CuC2NH2I (P-1)

CuC2NH2I was derived from CuC2NH2Br (P-1) by replacing Br by I.

How was it computed?
The geometry is from HSE06+D3 (VASP, 520 eV cutoff) under symmetry constraints. Values from r2SCAN+D3(BJ) (our DFT code) and the machine-learned potential PET-MAD-S 1.6+D3(BJ) follow a separate relaxation.

Computing times, on virtual CPUs of a shared AMD EPYC server
Method | k-points | One run
HSE06+D3 (VASP) | 3×2×2 | not given
r2SCAN+D3(BJ) (our DFT code) | 7×4×4 | 93 s on 1 CPU
r2SCAN+D4 (VASP) | 7×4×4 | not given
DD-RSH-CAM (VASP) | 4×3×2 | not given
PET-MAD-S 1.6+D3(BJ) | n/a | under 1 s on 1 CPU
One run is the wall time to compute the 14-atom cell from scratch, at fixed geometry with those k-points, plus any analysis of its bands, orbitals and charges, which differs between methods. One run of DD-RSH-CAM (VASP) leaves out the run for its permittivity. Semilocal runs correct the energies, forces and stresses of HSE06+D3 (VASP) for a coarse k-mesh, and a single run's time leaves them out.

Spin-orbit coupling is left out of the properties listed below, though the crystal holds I. The formation energy's elemental references include diamond-cubic C and the I2 molecule. HSE06+D3 (VASP): In tests on layered crystals, this functional mostly had a layer's own lattice within 1%, but put the layers 2 to 3% too far apart. The HSE06+D3 k-mesh is coarse, which can put its gap about 0.1 eV off.

Where are the atoms?
Triclinic, P-1 (No. 2), with a = 4.159 Å, b = 7.161 Å, c = 8.060 Å, α = 109.9°, β = 101.3°, γ = 98.0°
H 2i (0.235, 0.713, 0.013), 2i (0.359, 0.036, 0.289)
C 2i (0.129, 0.842, 0.007), 2i (0.198, 0.020, 0.159)
N 2i (0.069, 0.179, 0.153)
Cu 2i (0.194, 0.449, 0.377)
I 2i (0.266, 0.340, 0.660)

What is known of its stability?
At 0 K, HSE06+D3 finds no imaginary vibration at the zone centre.

What does the calculation predict?
Band gap (eV): HSE06+D3 gives 1.94, r2SCAN+D3(BJ) gives 0.91
Formation energy (eV/atom): r2SCAN+D3(BJ) gives −0.125, PET-MAD-S 1.6+D3(BJ) gives −0.122
Volume per atom (Å³): HSE06+D3 gives 15.40, r2SCAN+D3(BJ) gives 14.79, PET-MAD-S 1.6+D3(BJ) gives 14.60
Bulk modulus (GPa): PET-MAD-S 1.6+D3(BJ) gives 19

In HSE06+D3 the gap is indirect; the valence edge is mainly I p and Cu d. The hybrid DD-RSH-CAM in the program VASP disagrees on the band gap, giving 3.26 eV. BEEF-vdW in the program VASP disagrees on the volume per atom, giving 16.82 Å³.